Relaxed structures: SrZrRu6Si4

Hydrostatic pressure was applied to SrZrRu6Si4. The atoms and the lattice relaxed at each pressure.

SrZrRu6Si4 (P6/mmm), unstable to distortion according to a learned potential, relaxed in PBEsol (Quantum ESPRESSO):
{"group": "P6/mmm", "cell": {"a": 5.484, "c": 7.236}, "sites": [["Ru", "6i", 0, 0.5, 0.2557], ["Si", "2c", "1/3", "2/3", 0], ["Si", "2d", "1/3", "2/3", 0.5], ["Sr", "1a", 0, 0, 0], ["Zr", "1b", 0, 0, 0.5]]}

SrZrRu6Si4 (P6/mmm), at 2 GPa, relaxed in PBEsol (Quantum ESPRESSO):
{"group": "P6/mmm", "cell": {"a": 5.462, "c": 7.222}, "sites": [["Ru", "6i", 0, 0.5, 0.2555], ["Si", "2c", "1/3", "2/3", 0], ["Si", "2d", "1/3", "2/3", 0.5], ["Sr", "1a", 0, 0, 0], ["Zr", "1b", 0, 0, 0.5]]}

SrZrRu6Si4 (P6/mmm), at 4 GPa, relaxed in PBEsol (Quantum ESPRESSO):
{"group": "P6/mmm", "cell": {"a": 5.44, "c": 7.209}, "sites": [["Ru", "6i", 0, 0.5, 0.2554], ["Si", "2c", "1/3", "2/3", 0], ["Si", "2d", "1/3", "2/3", 0.5], ["Sr", "1a", 0, 0, 0], ["Zr", "1b", 0, 0, 0.5]]}

SrZrRu6Si4 (P6/mmm), at 8 GPa, relaxed in PBEsol (Quantum ESPRESSO):
{"group": "P6/mmm", "cell": {"a": 5.4, "c": 7.184}, "sites": [["Ru", "6i", 0, 0.5, 0.2551], ["Si", "2c", "1/3", "2/3", 0], ["Si", "2d", "1/3", "2/3", 0.5], ["Sr", "1a", 0, 0, 0], ["Zr", "1b", 0, 0, 0.5]]}
